Relaxed structures: Ti3Pt2Ga

In Ti3Pt2Ga, one Ga atom in 4 was replaced by Ge or Hg. All runs used one cell of 24 atoms, in which the atoms and the lattice relaxed.

Ti3Pt2Ga (P4/mmm), relaxed in PBEsol:
{"group": "P4/mmm", "cell": {"a": 2.788, "c": 11.59}, "sites": [["Ga", "1d", 0.5, 0.5, 0.5], ["Pt", "2h", 0.5, 0.5, 0.166], ["Ti", "1a", 0, 0, 0], ["Ti", "2g", 0, 0, 0.3317]]}

Ti3Pt2Ga (P4/mmm), relaxed in HSE06:
{"group": "P4/mmm", "cell": {"a": 2.796, "c": 11.699}, "sites": [["Ga", "1d", 0.5, 0.5, 0.5], ["Pt", "2h", 0.5, 0.5, 0.1642], ["Ti", "1a", 0, 0, 0], ["Ti", "2g", 0, 0, 0.3303]]}

Ge substituting for Ga in Ti3Pt2Ga (P4/mmm), 1 in 4, relaxed in r2SCAN:
{"group": "I4/mmm", "cell": {"a": 5.615, "c": 23.306}, "sites": [["Ga", "2a", 0, 0, 0], ["Ga", "4c", 0, 0.5, 0], ["Ge", "2b", 0, 0, 0.5], ["Pt", "4e", 0, 0, 0.1673], ["Pt", "4e", 0, 0, 0.3328], ["Pt", "8g", 0, 0.5, 0.1674], ["Ti", "8f", 0.25, 0.25, 0.25], ["Ti", "16m", 0.2499, 0.2499, 0.0841]]}

Ge substituting for Ga in Ti3Pt2Ga (P4/mmm), 1 in 4, relaxed in PBEsol:
{"group": "I4/mmm", "cell": {"a": 5.574, "c": 23.177}, "sites": [["Ga", "2a", 0, 0, 0], ["Ga", "4c", 0, 0.5, 0], ["Ge", "2b", 0, 0, 0.5], ["Pt", "4e", 0, 0, 0.167], ["Pt", "4e", 0, 0, 0.3331], ["Pt", "8g", 0, 0.5, 0.167], ["Ti", "8f", 0.25, 0.25, 0.25], ["Ti", "16m", 0.2499, 0.2499, 0.084]]}

Ge substituting for Ga in Ti3Pt2Ga (P4/mmm), 1 in 4, relaxed in HSE06:
{"group": "I4/mmm", "cell": {"a": 5.585, "c": 23.415}, "sites": [["Ga", "2a", 0, 0, 0], ["Ga", "4c", 0, 0.5, 0], ["Ge", "2b", 0, 0, 0.5], ["Pt", "4e", 0, 0, 0.1679], ["Pt", "4e", 0, 0, 0.3322], ["Pt", "8g", 0, 0.5, 0.168], ["Ti", "8f", 0.25, 0.25, 0.25], ["Ti", "16m", 0.25, 0.25, 0.4154]]}

Hg substituting for Ga in Ti3Pt2Ga (P4/mmm), 1 in 4, relaxed in r2SCAN:
{"group": "I4/mmm", "cell": {"a": 5.639, "c": 23.479}, "sites": [["Ga", "2a", 0, 0, 0], ["Ga", "4c", 0, 0.5, 0], ["Hg", "2b", 0, 0, 0.5], ["Pt", "4e", 0, 0, 0.1686], ["Pt", "4e", 0, 0, 0.3326], ["Pt", "8g", 0, 0.5, 0.1681], ["Ti", "8f", 0.25, 0.25, 0.25], ["Ti", "16m", 0.2473, 0.2473, 0.0862]]}

Hg substituting for Ga in Ti3Pt2Ga (P4/mmm), 1 in 4, relaxed in PBEsol:
{"group": "I4/mmm", "cell": {"a": 5.595, "c": 23.369}, "sites": [["Ga", "2a", 0, 0, 0], ["Ga", "4c", 0, 0.5, 0], ["Hg", "2b", 0, 0, 0.5], ["Pt", "4e", 0, 0, 0.1684], ["Pt", "4e", 0, 0, 0.333], ["Pt", "8g", 0, 0.5, 0.1678], ["Ti", "8f", 0.25, 0.25, 0.25], ["Ti", "16m", 0.2473, 0.2473, 0.0861]]}

Hg substituting for Ga in Ti3Pt2Ga (P4/mmm), 1 in 4, relaxed in HSE06:
{"group": "I4/mmm", "cell": {"a": 5.615, "c": 23.558}, "sites": [["Ga", "2a", 0, 0, 0], ["Ga", "4c", 0, 0.5, 0], ["Hg", "2b", 0, 0, 0.5], ["Pt", "4e", 0, 0, 0.1689], ["Pt", "4e", 0, 0, 0.3316], ["Pt", "8g", 0, 0.5, 0.1686], ["Ti", "8f", 0.25, 0.25, 0.25], ["Ti", "16m", 0.2478, 0.2478, 0.0867]]}
